Computed properties of Hf3NbN4 (Fmmm)

Hf3NbN4 was built from Hf3NbN4 (Pmmm; itself made from HfN by substitution) by rearranging the Nb and Hf atoms into a pattern of space group Fmmm.

VASP relaxed the cell in r2SCAN, with PBE PAW potentials (N, Nb_sv, Hf_pv), a 520 eV cutoff, Gaussian smearing of 0.1 eV. A copy was also relaxed with the machine-learned potential PET-OMat-S.

Computing times, on virtual CPUs of a shared Intel Xeon server
Method | k-points | One run
r2SCAN (VASP) | 7×7×7 | not given
PET-OMat-S | n/a | under 1 s on 1 CPU
PBEsol+DMFT (w2dynamics) | 8×8×8 | 21 min on 8 CPUs
One run is the wall time to compute the 16-atom cell from scratch, at fixed geometry with those k-points, plus any analysis of its bands, orbitals and charges, which differs between methods. DMFT's k-points and times are for primitive cells, which can have fewer atoms, and one run covers its bands and all the iterations of its loop.

The density of states is a broadened average over interpolated bands, and can be 20% or more from the value at the Fermi level itself.

The crystal is orthorhombic (Fmmm). Its primitive cell in POSCAR format:
Hf3NbN4
1.0
-3.1985 4.4977 -0.0045
-3.1985 -4.4977 -0.0045
3.1896 0 6.3106
N Nb Hf
8 2 6
Direct
0.6275 0.1275 0.755
0.1275 0.6275 0.755
0.9978 0.0087 0.5064
0.5087 0.4978 0.5064
0.3957 0.8957 0.255
0.8592 0.3592 0.255
0.7463 0.7572 0.0035
0.2572 0.2463 0.0035
0.2424 0.7424 0.4847
0.0126 0.5126 0.0252
0.7549 0.2549 0.5097
0.3775 0.3775 0.755
0.8775 0.8775 0.755
0.1275 0.1275 0.255
0.6275 0.6275 0.255
0.5001 0.0001 0.0002

Method | Formation energy (eV/atom) | Volume per atom (Å³) | Bulk modulus (GPa) | Density of states within 0.4 eV of E_F (states/eV per atom)
r2SCAN | −1.815 | 11.34 | n/a | 0.29
PET-OMat-S | −1.621 | 11.52 | 260 | n/a

It has no band gap in r2SCAN, and the states at the Fermi level are mainly Nb d and Hf d. Dynamical mean-field theory (PBEsol+DMFT in w2dynamics; U = 3.1 eV and J = 0.48 eV on Nb d; a static U of 6 eV on N p) describes the paramagnet at 600 K. Such results depend on U and J, and some true Mott insulators stay metals. The paramagnet is a Fermi liquid. It has a mass enhancement of 1.1 and no large unscreened d moment.

At 0 K, PET-OMat-S finds no imaginary vibration in a supercell of 64 atoms. In r2SCAN another ordering, of space group C2/c, lies 4 meV/atom lower.